Relaxed structures: Ti6CrCo5

In Ti6CrCo5, every Co atom was replaced by Mn or Ni. Each began in the structure of Ti6CrCo5, and the atoms and the lattice relaxed within its symmetry.

Ti6CrCo5 (Cmmm), spin-polarized, relaxed in PBEsol:
{"group": "Cmmm", "cell": {"a": 4.154, "b": 12.446, "c": 5.901}, "sites": [["Co", "2c", 0, 0.5, 0.5], ["Co", "4i", 0, 0.1686, 0], ["Co", "4j", 0, 0.1673, 0.5], ["Cr", "2b", 0, 0.5, 0], ["Ti", "4k", 0, 0, 0.2484], ["Ti", "8n", 0, 0.3344, 0.2496]]}

Ti6CrMn5 (Cmmm), spin-polarized, relaxed in PBEsol:
{"group": "Cmmm", "cell": {"a": 4.171, "b": 12.538, "c": 5.908}, "sites": [["Cr", "2b", 0, 0.5, 0], ["Mn", "2c", 0, 0.5, 0.5], ["Mn", "4i", 0, 0.164, 0], ["Mn", "4j", 0, 0.167, 0.5], ["Ti", "4k", 0, 0, 0.255], ["Ti", "8n", 0, 0.3312, 0.252]]}

Ti6CrNi5 (Cmmm), relaxed in PBEsol:
{"group": "Cmmm", "cell": {"a": 4.23, "b": 12.624, "c": 5.889}, "sites": [["Cr", "2b", 0, 0.5, 0], ["Ni", "2c", 0, 0.5, 0.5], ["Ni", "4i", 0, 0.1671, 0], ["Ni", "4j", 0, 0.1708, 0.5], ["Ti", "4k", 0, 0, 0.2482], ["Ti", "8n", 0, 0.3356, 0.2486]]}

Ti6CrNi5 (Cmmm), relaxed in HSE06:
{"group": "Cmmm", "cell": {"a": 4.202, "b": 13.101, "c": 5.865}, "sites": [["Cr", "2b", 0, 0.5, 0], ["Ni", "2c", 0, 0.5, 0.5], ["Ni", "4i", 0, 0.1466, 0], ["Ni", "4j", 0, 0.1786, 0.5], ["Ti", "4k", 0, 0, 0.2494], ["Ti", "8n", 0, 0.3342, 0.2428]]}

Ti6CrNi5 (Cmmm), relaxed in HISS:
{"group": "Cmmm", "cell": {"a": 4.181, "b": 13.093, "c": 5.851}, "sites": [["Cr", "2b", 0, 0.5, 0], ["Ni", "2c", 0, 0.5, 0.5], ["Ni", "4i", 0, 0.1458, 0], ["Ni", "4j", 0, 0.1804, 0.5], ["Ti", "4k", 0, 0, 0.2488], ["Ti", "8n", 0, 0.3342, 0.2426]]}
